Relaxed structures: CaAg2AlS4

One point defect at a time was put into CaAg2AlS4: Al vacancy; Ag vacancy. The perfect cell has 32 atoms. Its lattice was held, and the atoms relaxed.

CaAg2AlS4 (I-42m), relaxed in PBEsol (VASP):
{"group": "I-42m", "cell": {"a": 6.755, "c": 7.042}, "sites": [["Ag", "4d", 0, 0.5, 0.25], ["Al", "2b", 0, 0, 0.5], ["Ca", "2a", 0, 0, 0], ["S", "8i", 0.1926, 0.1926, 0.6872]]}

A neutral Al vacancy in CaAg2AlS4 (I-42m), 32-atom cell, relaxed in r2SCAN (VASP):
{"group": "I-4m2", "cell": {"a": 9.663, "c": 14.269}, "sites": [["Ag", "16j", 0.246, 0.2517, 0.3724], ["Al", "2a", 0, 0, 0], ["Al", "2c", 0, 0.5, 0.25], ["Al", "2d", 0, 0.5, 0.75], ["Ca", "4e", 0, 0, 0.2631], ["Ca", "4f", 0, 0.5, 0.5007], ["S", "8i", 0, 0.1876, 0.9041], ["S", "8i", 0, 0.2002, 0.4058], ["S", "8i", 0, 0.3087, 0.6576], ["S", "8i", 0, 0.3133, 0.1527]]}

A neutral Al vacancy in CaAg2AlS4 (I-42m), 32-atom cell, relaxed in PBEsol (VASP):
{"group": "I-4m2", "cell": {"a": 9.553, "c": 14.085}, "sites": [["Ag", "16j", 0.246, 0.2512, 0.373], ["Al", "2a", 0, 0, 0], ["Al", "2c", 0, 0.5, 0.25], ["Al", "2d", 0, 0.5, 0.75], ["Ca", "4e", 0, 0, 0.264], ["Ca", "4f", 0, 0.5, 0.5004], ["S", "8i", 0, 0.19, 0.9022], ["S", "8i", 0, 0.2, 0.4082], ["S", "8i", 0, 0.306, 0.6565], ["S", "8i", 0, 0.3104, 0.1516]]}

A neutral Ag vacancy in CaAg2AlS4 (I-42m), 32-atom cell, relaxed in r2SCAN (VASP):
{"group": "I-4", "cell": {"a": 9.663, "c": 14.269}, "sites": [["Ag", "2a", 0, 0, 0], ["Ag", "2b", 0, 0, 0.5], ["Ag", "2c", 0, 0.5, 0.25], ["Ag", "4e", 0, 0, 0.2667], ["Ag", "4f", 0, 0.5, 0.0121], ["Al", "8g", 0.2428, 0.2484, 0.6264], ["Ca", "8g", 0.2265, 0.2668, 0.873], ["S", "8g", 0.0498, 0.2475, 0.7139], ["S", "8g", 0.0588, 0.7492, 0.4664], ["S", "8g", 0.0645, 0.7504, 0.9713], ["S", "8g", 0.0702, 0.2519, 0.2237]]}

A neutral Ag vacancy in CaAg2AlS4 (I-42m), 32-atom cell, relaxed in PBEsol (VASP):
{"group": "I-4", "cell": {"a": 9.553, "c": 14.085}, "sites": [["Ag", "2a", 0, 0, 0], ["Ag", "2b", 0, 0, 0.5], ["Ag", "2c", 0, 0.5, 0.25], ["Ag", "4e", 0, 0, 0.2676], ["Ag", "4f", 0, 0.5, 0.0147], ["Al", "8g", 0.2415, 0.2497, 0.627], ["Ca", "8g", 0.2284, 0.2645, 0.8736], ["S", "8g", 0.046, 0.2486, 0.7163], ["S", "8g", 0.0566, 0.7497, 0.4669], ["S", "8g", 0.0612, 0.7499, 0.9727], ["S", "8g", 0.0672, 0.2513, 0.2244]]}
